Relaxed structures: ScTe

The amount of W in ScTe was varied, by putting it in place of one Sc atom in cells of 32 and 8 atoms. In each cell the atoms and the lattice relaxed.

ScTe (P63/mmc), relaxed in revTPSS (VASP):
{"group": "P6_3/mmc", "cell": {"a": 4.087, "c": 13.784}, "sites": [["Sc", "4f", "1/3", "2/3", 0.6189], ["Te", "2a", 0, 0, 0], ["Te", "2c", "1/3", "2/3", 0.25]]}

W substituting for Sc in ScTe (P63/mmc), 6.25% W, relaxed in r2SCAN (VASP) (doubtful: the result may have an error that comes from the set-up or the analysis):
32
Lattice="-0.0531 4.0974 -7.0763 0.0582 4.0809 7.0668 13.9152 0.009 0.1058" pbc="T T T"
Te -0.047 4.167 -6.906
Sc 5.228 3.943 -4.74
Te 10.587 4.147 -4.747
Sc 1.687 4.259 -4.516
Te 7.004 2.04 -3.447
Sc 8.654 4.298 -2.518
Te 3.506 4.102 -2.295
Sc 12.217 3.856 -1.901
Sc 1.616 6.2 -1.456
Sc 1.684 1.993 -1.209
Te 10.135 2.056 -1.227
Sc 5.296 2.089 -1.106
Te 10.468 6.134 -1.107
Sc 5.266 6.106 -1.001
Te 7.097 4.087 0.009
Te 0.196 4.047 0.121
W 12.086 2.18 0.69
Te 3.529 2.044 1.231
Sc 12.282 6.009 1.184
Te 3.313 6.138 1.19
Sc 8.702 6.172 1.274
Sc 8.731 2.018 1.365
Sc 5.285 4.239 2.283
Te 10.58 4.027 2.366
Sc 1.742 3.922 2.619
Te 6.762 2.049 3.521
Te 13.544 2.049 3.53
Te 0.048 6.138 3.51
Sc 8.697 3.872 4.617
Te 3.625 4.085 4.777
Sc 12.256 4.323 5.077
Te 7.083 4.096 7.083

W substituting for Sc in ScTe (P63/mmc), 6.25% W, relaxed in PBEsol (VASP):
32
Lattice="-0.0502 4.0168 -6.9734 0.0472 4.0004 6.9639 13.7505 -0.0049 0.0918" pbc="T T T"
Te 13.662 4.091 -6.68
Sc 5.167 3.859 -4.681
Te 10.537 4.064 -4.69
Sc 1.648 4.136 -4.45
Te 6.881 1.981 -3.388
Sc 8.545 4.172 -2.542
Te 3.442 4.032 -2.256
Sc 12.096 3.827 -1.903
Sc 1.535 6.132 -1.436
Sc 1.659 1.886 -1.252
Te 10.06 2.016 -1.208
Sc 5.238 2.091 -1.052
Te 10.307 5.999 -1.096
Sc 5.228 5.938 -0.955
Te 6.935 0.019 0.011
Te 7.102 3.997 -0.002
Te 0.265 3.947 0.092
W 11.939 2.188 0.763
Sc 12.143 5.788 1.108
Te 3.236 6.013 1.148
Te 3.452 2 1.208
Sc 8.588 6.084 1.293
Sc 8.624 1.939 1.358
Sc 5.227 4.149 2.175
Te 10.437 3.944 2.374
Sc 1.698 3.877 2.616
Te 13.342 1.994 3.393
Te 6.661 2.013 3.472
Te 13.738 6.014 3.531
Sc 8.567 3.821 4.564
Te 3.629 3.986 4.698
Sc 12.123 4.173 4.971

W substituting for Sc in ScTe (P63/mmc), 25% W, relaxed in r2SCAN (VASP):
8
Lattice="0 2.1645 -3.7491 0 2.1645 3.7491 12.2353 0 0" pbc="T T T"
Sc 1.026 2.165 -1.25
Sc 4.591 2.165 -1.25
Te 9.514 2.165 -1.25
Te 6.234 0 0
Te 11.915 0 0
Te 2.915 2.165 1.25
Sc 7.993 2.165 1.25
W 10.871 2.165 1.25

W substituting for Sc in ScTe (P63/mmc), 25% W, relaxed in PBEsol (VASP):
8
Lattice="0 2.1323 -3.6933 0 2.1323 3.6933 12.0579 0 0" pbc="T T T"
Sc 1.057 2.132 -1.231
Sc 4.558 2.132 -1.231
Te 9.373 2.132 -1.231
Te 6.141 0 0
Te 11.757 0 0
Te 2.877 2.132 1.231
Sc 7.781 2.132 1.231
W 10.717 2.132 1.231

W substituting for Sc in ScTe (P63/mmc), 25% W, relaxed in revTPSS (VASP):
8
Lattice="0 2.1471 -3.7188 0 2.1471 3.7188 12.1067 0 0" pbc="T T T"
Sc 1.019 2.147 -1.24
Sc 4.569 2.147 -1.24
Te 9.432 2.147 -1.24
Te 6.175 0 0
Te 11.788 0 0
Te 2.875 2.147 1.24
Sc 7.847 2.147 1.24
W 10.775 2.147 1.24
